Monoclinic Ge3STe2 from first principles

The starting structure is that of GeTe (R3m), with 1/3 of the Te replaced by S in one ordered arrangement.

How was it computed?
We optimised the atoms and lattice with plane-wave PBEsol in GPAW, keeping the symmetry. We then ran the hybrid HSE06 (VASP) and GLLB-SC (GPAW) on the result. For comparison we relaxed it with the machine-learned potential SevenNet-0.

Computing times, on virtual CPUs of a shared server
Method | k-points | One run
PBEsol (GPAW) | 7×7×3 | 87 s on 2 CPUs
GLLB-SC (GPAW) | 7×7×3 | 62 s on 2 CPUs
HSE06 (VASP) | 4×4×2 | not given
SevenNet-0 | n/a | under 1 s on 1 CPU
One run is the wall time to compute the 6-atom cell from scratch, at fixed geometry with those k-points, plus any analysis of its bands, orbitals and charges, which differs between methods.

Spin-orbit coupling is left out of the properties listed below, though the crystal holds Te. The formation energy's elemental references include the S8 molecule.

Where are the atoms?
The crystal is monoclinic (Cm). Its primitive cell in POSCAR format:
Ge3STe2
1.0
3.6007 -2.0209 0.0524
3.6007 2.0209 0.0524
-0.3049 0 9.7799
S Ge Te
1 3 2
Direct
0.3749 0.3749 0.159
0.9963 0.9963 0.023
0.6592 0.6592 0.3086
0.3321 0.3321 0.6662
0.0274 0.0274 0.4828
0.6941 0.6941 0.8394

What does the calculation predict?
Property | Method and value
Band gap (eV) | PBEsol gives 0.43, HSE06 gives 0.72, GLLB-SC gives 0.79
Formation energy (eV/atom) | PBEsol gives −0.150, SevenNet-0 gives −0.139
Volume per atom (Å³) | PBEsol gives 23.73, SevenNet-0 gives 27.48
Bulk modulus (GPa) | PBEsol gives 46, SevenNet-0 gives 24
Harmonic-mean electron mass (m_e) | PBEsol gives 0.182
Harmonic-mean hole mass (m_e) | PBEsol gives 0.07, GLLB-SC gives 0.08
Shear modulus (GPa) | PBEsol gives 32, SevenNet-0 gives 12
Debye temperature from elasticity (K) | PBEsol gives 265, SevenNet-0 gives 170

In PBEsol the gap is direct; the valence edge is mainly Te p and Ge s; the conduction edge is mainly Ge p and Te s.

What is known of its stability?
The polar vibrations of monochalcogenides of Ge, Sn or Pb are sensitive to the pseudopotential, the basis and, with a narrow gap or none, the k-mesh. Under one functional, two programs can differ on them by tens of cm⁻¹, and even on whether the cell is stable, so a difference between methods needn't come from the functional. At 0 K, PBEsol finds no imaginary vibration at the zone centre.